Crystal record: MgHg3Ti2Se8 (C2)

MgHg3Ti2Se8 was derived from Hg2GeSe4 (I-4) by replacing 25% of the Hg by Mg in an ordered pattern, then replacing Ge by Ti.

Structure relaxed by PBE in the program VASP. Relaxed separately: the machine-learned potential PET-OMAD-S+D3(BJ).

Computing times, on virtual CPUs of a shared server
Method | k-points | One run
PBE (VASP) | 4×4×3 | 4.9 min on 2 CPUs
PET-OMAD-S+D3(BJ) | n/a | under 1 s on 1 CPU
One run is the wall time to compute the 14-atom cell from scratch, at fixed geometry with those k-points, plus any analysis of its bands, orbitals and charges, which differs between methods.

Spin-orbit coupling is left out of the properties listed below, though the crystal holds Hg. In PBE, the conduction edge lies off the points of symmetry and was only roughly located, which at times puts the electron mass 10% or more off. In PBE, the valence edge lies off the points of symmetry and was only roughly located, which at times puts the hole mass 10% or more off.

{"space_group": "C2 (No. 5)", "abc_angstrom": [8.319, 11.691, 8.314], "angles": [90, 90.03, 90], "sites": [["Ti", "4c", 0.2503, 0.2502, 0.2502], ["Se", "4c", 0.0228, 0.123, 0.2261], ["Se", "4c", 0.4785, 0.1214, 0.2627], ["Se", "4c", 0.2244, 0.3755, 0.4812], ["Se", "4c", 0.2624, 0.3808, 0.025], ["Mg", "2a", 0, 0.5011, 0], ["Hg", "2b", 0, 0.9975, 0.5], ["Hg", "4c", 0.2479, 0.7499, 0.2446]]}

Mg has 4 Se at 2.60 Å; Ti has 4 Se at 2.41 to 2.43 Å; Hg has 4 Se at 2.70 to 2.73 Å.

At 0 K, PET-OMAD-S+D3(BJ) finds no imaginary vibration in a supercell of 56 atoms.

Property | PBE | PET-OMAD-S+D3(BJ)
Band gap (eV) | 0.57 | n/a
Formation energy (eV/atom) | −0.621 | −0.536
Volume per atom (Å³) | 28.88 | 24.89
Bulk modulus (GPa) | n/a | 35
Harmonic-mean electron mass (m_e) | 0.484 | n/a
Harmonic-mean hole mass (m_e) | 1.14 | n/a

In PBE the gap is direct; the valence edge is mainly Se p; the conduction edge is mainly Ti d and Hg s.